Relaxed structures: LaGaO3

In LaGaO3, one Ga atom in 6 was replaced by Fe, As or Se. All runs used one cell of 30 atoms, in which the atoms and the lattice relaxed.

As substituting for Ga in LaGaO3 (R-3c), 1 in 6, relaxed in HSE06 (VASP):
{"group": "P-3", "cell": {"a": 5.583, "c": 13.441}, "sites": [["As", "1a", 0, 0, 0], ["Ga", "1b", 0, 0, 0.5], ["Ga", "2d", "1/3", "2/3", 0.3352], ["Ga", "2d", "1/3", "2/3", 0.8285], ["La", "2c", 0, 0, 0.2544], ["La", "2d", "1/3", "2/3", 0.0864], ["La", "2d", "1/3", "2/3", 0.582], ["O", "6g", 0.0001, 0.5708, 0.2538], ["O", "6g", 0.0955, 0.7514, 0.9118], ["O", "6g", 0.0985, 0.3332, 0.4178]]}

As substituting for Ga in LaGaO3 (R-3c), 1 in 6, relaxed in PBEsol (VASP):
{"group": "P-3", "cell": {"a": 5.58, "c": 13.378}, "sites": [["As", "1a", 0, 0, 0], ["Ga", "1b", 0, 0, 0.5], ["Ga", "2d", "1/3", "2/3", 0.1717], ["Ga", "2d", "1/3", "2/3", 0.6648], ["La", "2c", 0, 0, 0.2543], ["La", "2d", "1/3", "2/3", 0.4181], ["La", "2d", "1/3", "2/3", 0.9141], ["O", "6g", 0.0001, 0.5719, 0.7463], ["O", "6g", 0.0948, 0.7502, 0.088], ["O", "6g", 0.0974, 0.3332, 0.5822]]}

As substituting for Ga in LaGaO3 (R-3c), 1 in 6, relaxed in r2SCAN (VASP):
{"group": "P-3", "cell": {"a": 5.592, "c": 13.466}, "sites": [["As", "1a", 0, 0, 0], ["Ga", "1b", 0, 0, 0.5], ["Ga", "2d", "1/3", "2/3", 0.172], ["Ga", "2d", "1/3", "2/3", 0.6647], ["La", "2c", 0, 0, 0.2541], ["La", "2d", "1/3", "2/3", 0.4183], ["La", "2d", "1/3", "2/3", 0.914], ["O", "6g", 0.0002, 0.4313, 0.7462], ["O", "6g", 0.0973, 0.3447, 0.0883], ["O", "6g", 0.1007, 0.7674, 0.5822]]}

As substituting for Ga in LaGaO3 (R-3c), 1 in 6, relaxed in MS1 (VASP):
{"group": "P-3", "cell": {"a": 5.608, "c": 13.517}, "sites": [["As", "1a", 0, 0, 0], ["Ga", "1b", 0, 0, 0.5], ["Ga", "2d", "1/3", "2/3", 0.3337], ["Ga", "2d", "1/3", "2/3", 0.8269], ["La", "2c", 0, 0, 0.2546], ["La", "2d", "1/3", "2/3", 0.0847], ["La", "2d", "1/3", "2/3", 0.5806], ["O", "6g", 0.0001, 0.4256, 0.2538], ["O", "6g", 0.0932, 0.3457, 0.9117], ["O", "6g", 0.0958, 0.7622, 0.4178]]}
